Relaxed structures: LaPd4ZnAl2

One point defect at a time was put into LaPd4ZnAl2: Zn-on-Al antisite; La-on-Al antisite. The perfect cell has 32 atoms. Its lattice was held, and the atoms relaxed.

A neutral Zn-on-Al antisite in LaPd4ZnAl2 (R-3m), 32-atom cell, relaxed in r2SCAN (VASP):
{"group": "R3m", "cell": {"a": 8.536, "c": 26.754}, "sites": [["Al", "3a", 0, 0, 0.7341], ["Al", "9b", 0, 0.5, 0.7333], ["Al", "9b", 0.0003, 0.5002, 0.2667], ["La", "3a", 0, 0, 0.5], ["La", "9b", 0.1668, 0.3337, 0.8336], ["Pd", "3a", 0, 0, 0.0945], ["Pd", "3a", 0, 0, 0.3676], ["Pd", "3a", 0, 0, 0.6347], ["Pd", "3a", 0, 0, 0.9055], ["Pd", "9b", 0.0003, 0.5001, 0.3666], ["Pd", "9b", 0.0019, 0.501, 0.6334], ["Pd", "9b", 0.1669, 0.3338, 0.4277], ["Pd", "9b", 0.1687, 0.3374, 0.2386], ["Zn", "3a", 0, 0, 0.0001], ["Zn", "3a", 0, 0, 0.2645], ["Zn", "9b", 0.0022, 0.5011, 0.9998]]}

A neutral Zn-on-Al antisite in LaPd4ZnAl2 (R-3m), 32-atom cell, relaxed in PBEsol (VASP):
{"group": "R3m", "cell": {"a": 8.497, "c": 26.363}, "sites": [["Al", "3a", 0, 0, 0.2651], ["Al", "9b", 0.1667, 0.3333, 0.5992], ["Al", "9b", 0.1669, 0.3337, 0.0675], ["La", "3a", 0, 0, 0.5], ["La", "9b", 0.0006, 0.5003, 0.4996], ["Pd", "3a", 0, 0, 0.0955], ["Pd", "3a", 0, 0, 0.366], ["Pd", "3a", 0, 0, 0.6319], ["Pd", "3a", 0, 0, 0.9045], ["Pd", "9b", 0.0004, 0.5002, 0.9046], ["Pd", "9b", 0.0034, 0.5017, 0.0957], ["Pd", "9b", 0.1668, 0.3336, 0.9662], ["Pd", "9b", 0.1675, 0.335, 0.7006], ["Zn", "3a", 0, 0, 0.736], ["Zn", "3a", 0, 0, 0], ["Zn", "9b", 0.1678, 0.3356, 0.3336]]}

A neutral La-on-Al antisite in LaPd4ZnAl2 (R-3m), 32-atom cell, relaxed in r2SCAN (VASP):
{"group": "R3m", "cell": {"a": 8.536, "c": 26.754}, "sites": [["Al", "3a", 0, 0, 0.7344], ["Al", "9b", 0.0034, 0.5017, 0.7351], ["Al", "9b", 0.1691, 0.3382, 0.6021], ["La", "3a", 0, 0, 0.2481], ["La", "3a", 0, 0, 0.494], ["La", "9b", 0.0194, 0.5097, 0.4981], ["Pd", "3a", 0, 0, 0.1021], ["Pd", "3a", 0, 0, 0.3678], ["Pd", "3a", 0, 0, 0.639], ["Pd", "3a", 0, 0, 0.9088], ["Pd", "9b", 0.0007, 0.5004, 0.3689], ["Pd", "9b", 0.011, 0.5055, 0.6371], ["Pd", "9b", 0.1674, 0.3349, 0.426], ["Pd", "9b", 0.1875, 0.3749, 0.2347], ["Zn", "3a", 0, 0, 0.0066], ["Zn", "9b", 0.0029, 0.5015, 0.9977]]}

A neutral La-on-Al antisite in LaPd4ZnAl2 (R-3m), 32-atom cell, relaxed in PBEsol (VASP):
{"group": "R3m", "cell": {"a": 8.497, "c": 26.363}, "sites": [["Al", "3a", 0, 0, 0.2651], ["Al", "9b", 0.0043, 0.5021, 0.732], ["Al", "9b", 0.1685, 0.3371, 0.5972], ["La", "3a", 0, 0, 0.506], ["La", "3a", 0, 0, 0.7527], ["La", "9b", 0.1765, 0.353, 0.8348], ["Pd", "3a", 0, 0, 0.0919], ["Pd", "3a", 0, 0, 0.3621], ["Pd", "3a", 0, 0, 0.6321], ["Pd", "3a", 0, 0, 0.8966], ["Pd", "9b", 0.0016, 0.5008, 0.9065], ["Pd", "9b", 0.0393, 0.5197, 0.0996], ["Pd", "9b", 0.1672, 0.3343, 0.9641], ["Pd", "9b", 0.1719, 0.3437, 0.6968], ["Zn", "3a", 0, 0, 0.9933], ["Zn", "9b", 0.1683, 0.3367, 0.3357]]}
